Relaxed structures: NiTi

In NiTi, one Ti atom in 16 was replaced by Nb or Mo. All runs used one cell of 32 atoms, in which the atoms and the lattice relaxed.

Nb substituting for Ti in NiTi (Pnma), 1 in 16, relaxed in r2SCAN:
32
Lattice="0 -8.1346 0 -5.1844 -4.0673 -5.0906 5.19 4.0673 -5.0966" pbc="T T T"
Ti -1.772 -7.118 -8.304
Ni -0.323 -5.069 -8.334
Ti -1.765 -3.05 -8.294
Ni -0.323 -1.032 -8.334
Ti 1.766 -5.085 -6.986
Ti 1.766 -1.016 -6.986
Ni 0.289 -7.118 -6.917
Ni 0.312 -3.05 -6.918
Ni -2.272 -7.118 -5.802
Ti -0.814 -5.09 -5.757
Ni -2.238 -3.05 -5.803
Ni 2.91 -3.05 -5.808
Ti -0.814 -1.011 -5.757
Ti 4.35 -1.004 -5.756
Ni 2.898 1.017 -5.81
Ti 4.35 3.038 -5.756
Nb -4.367 -11.185 -4.457
Ni -2.884 -9.145 -4.383
Ti -4.349 -7.118 -4.426
Ti 0.835 -7.118 -4.433
Ni -2.884 -5.091 -4.383
Ni 2.278 -5.086 -4.382
Ti 0.834 -3.05 -4.433
Ni 2.278 -1.015 -4.382
Ni -0.307 -5.084 -3.26
Ni -0.307 -1.017 -3.26
Ti -1.761 -7.118 -3.205
Ti -1.751 -3.05 -3.195
Ni 0.305 -7.118 -1.861
Ti 1.759 -5.079 -1.888
Ti 1.759 -1.021 -1.888
Ni 0.33 -3.05 -1.837

Mo substituting for Ti in NiTi (Pnma), 1 in 16, relaxed in r2SCAN:
32
Lattice="0 -8.1599 0 -5.1323 -4.08 -5.0891 5.1303 4.08 -5.0873" pbc="T T T"
Ti -1.709 -7.14 -8.349
Ni -0.304 -5.073 -8.3
Ti -1.763 -3.06 -8.264
Ni -0.304 -1.047 -8.3
Ti 1.764 -5.115 -6.97
Ti 1.764 -1.005 -6.97
Ni 0.288 -7.14 -6.912
Ni 0.308 -3.06 -6.902
Ni -2.233 -7.14 -5.798
Ni -2.24 -3.06 -5.812
Ni 2.825 -3.06 -5.826
Ni 2.946 1.02 -5.774
Ti -0.808 -5.097 -5.739
Ti 4.34 -1.095 -5.711
Ti -0.808 -1.023 -5.739
Ti 4.34 3.135 -5.711
Mo -4.321 -11.22 -4.422
Ni -2.917 -9.156 -4.407
Ti -4.335 -7.14 -4.439
Ti 0.834 -7.14 -4.447
Ni -2.917 -5.124 -4.407
Ni 2.249 -5.096 -4.383
Ti 0.799 -3.06 -4.408
Ni 2.249 -1.024 -4.383
Ti -1.744 -7.14 -3.215
Ni -0.33 -5.103 -3.249
Ti -1.805 -3.06 -3.214
Ni -0.33 -1.017 -3.249
Ni 0.37 -7.14 -1.89
Ti 1.74 -5.06 -1.9
Ti 1.74 -1.06 -1.9
Ni 0.278 -3.06 -1.83
